Relaxed structures: ZnSnSb2

In ZnSnSb2, a fraction x of the Sn atoms was replaced by Pb. Every composition used one cell of 8 atoms with 2 of these sites, and the atoms and the lattice relaxed.

ZnSnSb2 (I-42d), relaxed in N12 (VASP):
{"group": "I-42d", "cell": {"a": 6.294, "c": 12.645}, "sites": [["Sb", "8d", 0.2244, 0.75, 0.125], ["Sn", "4b", 0, 0, 0.5], ["Zn", "4a", 0, 0, 0]]}

Zn2SnPbSb4 (I-4), relaxed in PBEsol (our DFT code):
{"group": "I-4", "cell": {"a": 6.308, "c": 12.742}, "sites": [["Pb", "2d", 0, 0.5, 0.75], ["Sb", "8g", 0.2162, 0.744, 0.1227], ["Sn", "2b", 0, 0, 0.5], ["Zn", "2a", 0, 0, 0], ["Zn", "2c", 0, 0.5, 0.25]]}

Zn2SnPbSb4 (I-4), relaxed in N12 (VASP):
{"group": "I-4", "cell": {"a": 6.333, "c": 12.799}, "sites": [["Pb", "2d", 0, 0.5, 0.75], ["Sb", "8g", 0.2183, 0.7433, 0.1224], ["Sn", "2b", 0, 0, 0.5], ["Zn", "2a", 0, 0, 0], ["Zn", "2c", 0, 0.5, 0.25]]}

Zn2SnPbSb4 (I-4), relaxed in r2SCAN+rVV10 (our DFT code):
{"group": "I-4", "cell": {"a": 6.314, "c": 12.736}, "sites": [["Pb", "2d", 0, 0.5, 0.75], ["Sb", "8g", 0.2176, 0.744, 0.1227], ["Sn", "2b", 0, 0, 0.5], ["Zn", "2a", 0, 0, 0], ["Zn", "2c", 0, 0.5, 0.25]]}

Zn2SnPbSb4 (I-4), relaxed in HSE06 (our DFT code):
{"group": "I-4", "cell": {"a": 6.361, "c": 12.81}, "sites": [["Pb", "2d", 0, 0.5, 0.75], ["Sb", "8g", 0.2225, 0.7443, 0.1228], ["Sn", "2b", 0, 0, 0.5], ["Zn", "2a", 0, 0, 0], ["Zn", "2c", 0, 0.5, 0.25]]}

Zn2SnPbSb4 (I-4), relaxed in HISS (our DFT code):
{"group": "I-4", "cell": {"a": 6.32, "c": 12.713}, "sites": [["Pb", "2d", 0, 0.5, 0.75], ["Sb", "8g", 0.2235, 0.7447, 0.1229], ["Sn", "2b", 0, 0, 0.5], ["Zn", "2a", 0, 0, 0], ["Zn", "2c", 0, 0.5, 0.25]]}

ZnPbSb2 (I-42d), relaxed in PBEsol (our DFT code):
{"group": "I-42d", "cell": {"a": 6.348, "c": 12.855}, "sites": [["Pb", "4b", 0, 0, 0.5], ["Sb", "8d", 0.2104, 0.75, 0.125], ["Zn", "4a", 0, 0, 0]]}

ZnPbSb2 (I-42d), relaxed in N12 (VASP):
{"group": "I-42d", "cell": {"a": 6.378, "c": 12.93}, "sites": [["Pb", "4b", 0, 0, 0.5], ["Sb", "8d", 0.2119, 0.75, 0.125], ["Zn", "4a", 0, 0, 0]]}

ZnPbSb2 (I-42d), relaxed in r2SCAN+rVV10 (our DFT code):
{"group": "I-42d", "cell": {"a": 6.353, "c": 12.851}, "sites": [["Pb", "4b", 0, 0, 0.5], ["Sb", "8d", 0.2117, 0.75, 0.125], ["Zn", "4a", 0, 0, 0]]}

ZnPbSb2 (I-42d), relaxed in HSE06 (our DFT code):
{"group": "I-42d", "cell": {"a": 6.399, "c": 12.933}, "sites": [["Pb", "4b", 0, 0, 0.5], ["Sb", "8d", 0.2172, 0.75, 0.125], ["Zn", "4a", 0, 0, 0]]}

ZnPbSb2 (I-42d), relaxed in HISS (our DFT code):
{"group": "I-42d", "cell": {"a": 6.356, "c": 12.832}, "sites": [["Pb", "4b", 0, 0, 0.5], ["Sb", "8d", 0.2184, 0.75, 0.125], ["Zn", "4a", 0, 0, 0]]}
